Relaxed structures: LiF

Biaxial strain was applied to LiF in the (111) plane. Positive strain is tensile. The atoms and the rest of the lattice relaxed, so that the only stress is the imposed one.

LiF (Fm-3m), relaxed in WC (GPAW):
{"group": "Fm-3m", "cell": {"a": 4.054}, "sites": [["F", "4b", 0, 0, 0.5], ["Li", "4a", 0, 0, 0]]}

LiF (Fm-3m), -2% biaxial strain in the (111) plane, relaxed in PBEsol (VASP):
{"group": "R-3m", "cell": {"a": 2.774, "c": 6.992}, "sites": [["F", "3b", 0, 0, 0.5], ["Li", "3a", 0, 0, 0]]}

LiF (Fm-3m), -2% biaxial strain in the (111) plane, relaxed in WC (GPAW):
{"group": "R-3m", "cell": {"a": 2.81, "c": 7.087}, "sites": [["F", "3b", 0, 0, 0.5], ["Li", "3a", 0, 0, 0]]}

LiF (Fm-3m), -1% biaxial strain in the (111) plane, relaxed in PBEsol (VASP):
{"group": "R-3m", "cell": {"a": 2.802, "c": 6.963}, "sites": [["F", "3b", 0, 0, 0.5], ["Li", "3a", 0, 0, 0]]}

LiF (Fm-3m), -1% biaxial strain in the (111) plane, relaxed in WC (GPAW):
{"group": "R-3m", "cell": {"a": 2.838, "c": 7.056}, "sites": [["F", "3b", 0, 0, 0.5], ["Li", "3a", 0, 0, 0]]}

LiF (Fm-3m), +1% biaxial strain in the (111) plane, relaxed in WC (GPAW):
{"group": "R-3m", "cell": {"a": 2.896, "c": 6.99}, "sites": [["F", "3b", 0, 0, 0.5], ["Li", "3a", 0, 0, 0]]}

LiF (Fm-3m), +2% biaxial strain in the (111) plane, relaxed in PBEsol (VASP):
{"group": "R-3m", "cell": {"a": 2.887, "c": 6.874}, "sites": [["F", "3b", 0, 0, 0.5], ["Li", "3a", 0, 0, 0]]}

LiF (Fm-3m), +2% biaxial strain in the (111) plane, relaxed in WC (GPAW):
{"group": "R-3m", "cell": {"a": 2.924, "c": 6.958}, "sites": [["F", "3b", 0, 0, 0.5], ["Li", "3a", 0, 0, 0]]}

LiF (Fm-3m), +2% biaxial strain in the (111) plane, other dimensions held, relaxed in PBEsol (VASP):
{"group": "R-3m", "cell": {"a": 2.887, "c": 6.933}, "sites": [["F", "3b", 0, 0, 0.5], ["Li", "3a", 0, 0, 0]]}

LiF (Fm-3m), +2% biaxial strain in the (111) plane, other dimensions held, relaxed in WC (GPAW):
{"group": "R-3m", "cell": {"a": 2.924, "c": 7.022}, "sites": [["F", "3b", 0, 0, 0.5], ["Li", "3a", 0, 0, 0]]}
